Crystal record: Ba2Eu2As2O (Cmce)

The starting structure is that of Ba4P2O (Cmce), with the Ba on one of its sites replaced by Eu, and P replaced by As.

Method
VASP relaxed the atoms and the lattice in PBE+U, with PBE PAW potentials (O, As, Ba_sv_GW, Eu), a 520 eV cutoff, Gaussian smearing of 0.05 eV, U = 6 eV on Eu f and 4×4×3 k-points along the computed cell's own vectors. The spins are collinear and spin–orbit coupling is left out, so no moment has an orbital part. An atom's moment is the part within a sphere round it, so the atoms' moments needn't add up to the cell's. In a test, a search of spin orders like the one below ended with antiparallel spins for three in four known antiferromagnets, and with parallel ones for seven in eight ferromagnets.

Computing times, on virtual CPUs of a shared Intel Xeon server
Method | k-points | Work | Runs | Total CPU time
PBE+U (VASP) | 4×4×3 | 1 cell of 14 atoms, relaxed | 9 | 47 h
A total includes any relaxation, mostly from another method's geometry, and further runs for band edges, spin states, other properties or references, whose cells and meshes can differ.

A machine-learned potential finds that the relaxed structure, once disturbed, distorts and gains about 23 meV per atom or more. The PBE+U formation energy is against the pure elements, each relaxed by the same method. It includes the fitted corrections of Wang et al. (2021) that the Materials Project uses: −0.687 eV for each O. In a test on known compounds, such values lay typically 0.05 eV per atom from measured enthalpies, and over 0.18 in one case of ten. It doesn't show whether the crystal is stable against other compounds.

Results
Property | Method and value
Net spin moment of the 14-atom cell | PBE+U gives 28.00 μB
Formation energy | PBE+U gives −1.594 eV/atom
Volume | PBE+U gives 30.95 Å³ per atom

In PBE+U the state given has parallel spins, and a gap at the computed k-points. Its spins started with sizes of 7 μB on Eu. The crystal was first relaxed from a start with parallel spins, and two other patterns of signs were then tried at that geometry. The first state is the one given. The nearest other had antiparallel spins that cancel, and lay within 1 meV per atom of Eu of it, above or below. So small a difference leaves the true order open. The relaxation kept the symmetry of the atoms and their starting spins. Any distortions of under 0.02 Å were then averaged out.

Structure
The crystal is orthorhombic, Cmce (No. 64), with a = 7.085 Å, b = 15.793 Å, c = 7.746 Å. These and the sites are of the conventional cell, and the computed one has 14 atoms.

Element | Site | Position | Spin moment in PBE+U (μB)
O | 4a | 0, 0, 0 | −0.02
As | 8f | 0, 0.3606, 0.0366 | −0.04
Ba | 8e | 1/4, 0.0230, 1/4 | 0.00
Eu | 8f | 0, 0.3230, 0.4202 | 6.75